Relaxed structures: InTe

In InTe, a fraction x of the In atoms was replaced by Al. Every composition used one cell of 8 atoms with 4 of these sites, and the atoms and the lattice relaxed.

InTe (I4/mcm), relaxed in MS0 (VASP):
{"group": "I4/mcm", "cell": {"a": 8.525, "c": 7.13}, "sites": [["In", "4a", 0, 0, 0.25], ["In", "4b", 0, 0.5, 0.25], ["Te", "8h", 0.1818, 0.3182, 0.5]]}

AlIn3Te4 (I422), unstable to distortion according to a learned potential, relaxed in PBEsol (our DFT code):
{"group": "I422", "cell": {"a": 8.138, "c": 7.029}, "sites": [["Al", "2a", 0, 0, 0], ["In", "2b", 0, 0, 0.5], ["In", "4c", 0, 0.5, 0], ["Te", "8j", 0.1933, 0.3067, 0.25]]}

AlIn3Te4 (I422), unstable to distortion according to a learned potential, relaxed in MS0 (VASP):
{"group": "I422", "cell": {"a": 8.353, "c": 7.035}, "sites": [["Al", "2a", 0, 0, 0], ["In", "2b", 0, 0, 0.5], ["In", "4c", 0, 0.5, 0], ["Te", "8j", 0.1873, 0.3127, 0.25]]}

AlIn3Te4 (I422), unstable to distortion according to a learned potential, relaxed in HISS (our DFT code):
{"group": "I422", "cell": {"a": 8.452, "c": 7.114}, "sites": [["Al", "2a", 0, 0, 0], ["In", "2b", 0, 0, 0.5], ["In", "4c", 0, 0.5, 0], ["Te", "8j", 0.181, 0.319, 0.25]]}

AlIn3Te4 (I422), unstable to distortion according to a learned potential, relaxed in HSE06 (VASP):
{"group": "I422", "cell": {"a": 8.411, "c": 7.12}, "sites": [["Al", "2a", 0, 0, 0], ["In", "2b", 0, 0, 0.5], ["In", "4c", 0, 0.5, 0], ["Te", "8j", 0.184, 0.316, 0.25]]}

AlIn3Te4 (I422), unstable to distortion according to a learned potential, relaxed in LDA (CP2K):
{"group": "I422", "cell": {"a": 8.134, "c": 7.007}, "sites": [["Al", "2a", 0, 0, 0], ["In", "2b", 0, 0, 0.5], ["In", "4c", 0, 0.5, 0], ["Te", "8j", 0.192, 0.308, 0.25]]}

AlInTe2 (I222), unstable to distortion according to a learned potential, relaxed in PBEsol (our DFT code):
{"group": "I222", "cell": {"a": 6.811, "b": 8.147, "c": 8.217}, "sites": [["Al", "2b", 0, 0.5, 0.5], ["Al", "2c", 0, 0, 0.5], ["In", "2a", 0, 0, 0], ["In", "2d", 0, 0.5, 0], ["Te", "8k", 0.2316, 0.1868, 0.6829]]}

AlInTe2 (I222), unstable to distortion according to a learned potential, relaxed in MS0 (VASP):
{"group": "I222", "cell": {"a": 6.866, "b": 8.322, "c": 8.406}, "sites": [["Al", "2b", 0, 0.5, 0.5], ["Al", "2c", 0, 0, 0.5], ["In", "2a", 0, 0, 0], ["In", "2d", 0, 0.5, 0], ["Te", "8k", 0.2311, 0.1815, 0.6775]]}

AlInTe2 (I222), unstable to distortion according to a learned potential, relaxed in HISS (our DFT code):
{"group": "I222", "cell": {"a": 6.91, "b": 8.403, "c": 8.486}, "sites": [["Al", "2b", 0, 0.5, 0.5], ["Al", "2c", 0, 0, 0.5], ["In", "2a", 0, 0, 0], ["In", "2d", 0, 0.5, 0], ["Te", "8k", 0.2323, 0.1763, 0.6732]]}

AlInTe2 (I222), unstable to distortion according to a learned potential, relaxed in HSE06 (VASP):
{"group": "I222", "cell": {"a": 6.911, "b": 8.365, "c": 8.456}, "sites": [["Al", "2b", 0, 0.5, 0.5], ["Al", "2c", 0, 0, 0.5], ["In", "2a", 0, 0, 0], ["In", "2d", 0, 0.5, 0], ["Te", "8k", 0.2314, 0.179, 0.6753]]}

AlInTe2 (I222), unstable to distortion according to a learned potential, relaxed in LDA (CP2K):
{"group": "I222", "cell": {"a": 6.785, "b": 8.146, "c": 8.223}, "sites": [["Al", "2b", 0, 0.5, 0.5], ["Al", "2c", 0, 0, 0.5], ["In", "2a", 0, 0, 0], ["In", "2d", 0, 0.5, 0], ["Te", "8k", 0.2308, 0.1852, 0.6814]]}

Al3InTe4 (I-42m), unstable to distortion according to a learned potential, relaxed in PBEsol (our DFT code):
{"group": "I-42m", "cell": {"a": 8.013, "c": 6.751}, "sites": [["Al", "2b", 0, 0, 0.5], ["Al", "4c", 0, 0.5, 0], ["In", "2a", 0, 0, 0], ["Te", "8i", 0.1898, 0.1898, 0.2688]]}

Al3InTe4 (I-42m), unstable to distortion according to a learned potential, relaxed in MS0 (VASP):
{"group": "I-42m", "cell": {"a": 8.154, "c": 6.76}, "sites": [["Al", "2b", 0, 0, 0.5], ["Al", "4c", 0, 0.5, 0], ["In", "2a", 0, 0, 0], ["Te", "8i", 0.1857, 0.1857, 0.2691]]}

Al3InTe4 (I-42m), unstable to distortion according to a learned potential, relaxed in HISS (our DFT code):
{"group": "I-42m", "cell": {"a": 8.294, "c": 6.838}, "sites": [["Al", "2b", 0, 0, 0.5], ["Al", "4c", 0, 0.5, 0], ["In", "2a", 0, 0, 0], ["Te", "8i", 0.1788, 0.1788, 0.2679]]}

Al3InTe4 (I-42m), unstable to distortion according to a learned potential, relaxed in HSE06 (VASP):
{"group": "I-42m", "cell": {"a": 8.228, "c": 6.832}, "sites": [["Al", "2b", 0, 0, 0.5], ["Al", "4c", 0, 0.5, 0], ["In", "2a", 0, 0, 0], ["Te", "8i", 0.1821, 0.1821, 0.2688]]}

Al3InTe4 (I-42m), unstable to distortion according to a learned potential, relaxed in LDA (CP2K):
{"group": "I-42m", "cell": {"a": 8.048, "c": 6.733}, "sites": [["Al", "2b", 0, 0, 0.5], ["Al", "4c", 0, 0.5, 0], ["In", "2a", 0, 0, 0], ["Te", "8i", 0.1872, 0.1872, 0.2696]]}

AlTe (I4/mcm), unstable to distortion according to a learned potential, relaxed in r2SCAN (our DFT code):
{"group": "I4/mcm", "cell": {"a": 8.352, "c": 6.599}, "sites": [["Al", "4a", 0, 0, 0.25], ["Al", "4b", 0, 0.5, 0.25], ["Te", "8h", 0.1738, 0.3262, 0]]}

AlTe (I4/mcm), unstable to distortion according to a learned potential, relaxed in PBEsol (our DFT code):
{"group": "I4/mcm", "cell": {"a": 7.999, "c": 6.543}, "sites": [["Al", "4a", 0, 0, 0.25], ["Al", "4b", 0, 0.5, 0.25], ["Te", "8h", 0.1833, 0.3167, 0.5]]}

AlTe (I4/mcm), unstable to distortion according to a learned potential, relaxed in MS0 (VASP):
{"group": "I4/mcm", "cell": {"a": 8.137, "c": 6.575}, "sites": [["Al", "4a", 0, 0, 0.25], ["Al", "4b", 0, 0.5, 0.25], ["Te", "8h", 0.1792, 0.3208, 0]]}

AlTe (I4/mcm), unstable to distortion according to a learned potential, relaxed in HISS (our DFT code):
{"group": "I4/mcm", "cell": {"a": 8.275, "c": 6.609}, "sites": [["Al", "4a", 0, 0, 0.25], ["Al", "4b", 0, 0.5, 0.25], ["Te", "8h", 0.1735, 0.3265, 0]]}

AlTe (I4/mcm), unstable to distortion according to a learned potential, relaxed in HSE06 (VASP):
{"group": "I4/mcm", "cell": {"a": 8.208, "c": 6.597}, "sites": [["Al", "4a", 0, 0, 0.25], ["Al", "4b", 0, 0.5, 0.25], ["Te", "8h", 0.1765, 0.3235, 0]]}

AlTe (I4/mcm), unstable to distortion according to a learned potential, relaxed in LDA (CP2K):
{"group": "I4/mcm", "cell": {"a": 8.051, "c": 6.515}, "sites": [["Al", "4a", 0, 0, 0.25], ["Al", "4b", 0, 0.5, 0.25], ["Te", "8h", 0.1803, 0.3197, 0]]}
